Crystal record: W4TeS3Se4 (Pm)

W4TeS3Se4 was modelled from WSSe (Pm; itself made from WSe2 by substitution) by replacing 25% of the S by Te in an ordered pattern.

VASP relaxed the cell in r2SCAN+rVV10, with PBE PAW potentials (S, Se, Te, W_sv), a 450 eV cutoff, Gaussian smearing of 0.02 eV. That geometry also served for the hybrid HSE06@PBE (GPAW). A copy was also relaxed with rev-vdW-DF2 (VASP).

Computing times, on virtual CPUs of a shared Intel Xeon server
Method | k-points | One run
r2SCAN+rVV10 (VASP) | 4×7×2 | not given
rev-vdW-DF2 (VASP) | 4×7×2 | not given
r2SCAN (VASP) | 4×7×2 | not given
HSE06@PBE (GPAW) | 2×4×1 | 91 s on 2 CPUs
One run is the wall time to compute the 12-atom cell from scratch, at fixed geometry with those k-points, plus any analysis of its bands, orbitals and charges, which differs between methods.

Spin-orbit coupling is left out of the properties listed below, though the crystal holds Te and W. The formation energy's elemental references include the S8 molecule.

The crystal is monoclinic (Pm). Its primitive cell in POSCAR format:
W4TeS3Se4
1.0
-5.6726 0 0.0452
0 -3.2841 0
-0.106 0 13.2319
Te S Se W
1 3 4 4
Direct
0.8483 0.5 0.1135
0.1552 0.5 0.8624
0.3353 0 0.3745
0.3451 0 0.141
0.6524 0 0.8748
0.838 0.5 0.3813
0.6627 0 0.6224
0.1638 0.5 0.6193
0.8287 0.5 0.7483
0.6644 0 0.2574
0.3213 0 0.7478
0.1848 0.5 0.2573

Band gap (eV): r2SCAN+rVV10 gives 1.03, HSE06@PBE gives 1.37, rev-vdW-DF2 gives 0.89
Formation energy (eV/atom): r2SCAN+rVV10 gives −0.667, rev-vdW-DF2 gives −0.633
Volume per atom (Å³): r2SCAN+rVV10 gives 20.54, rev-vdW-DF2 gives 20.36
Harmonic-mean hole mass (m_e): r2SCAN+rVV10 gives 0.88

In r2SCAN+rVV10 the gap is indirect; the valence edge is mainly W d; the conduction edge is mainly W d.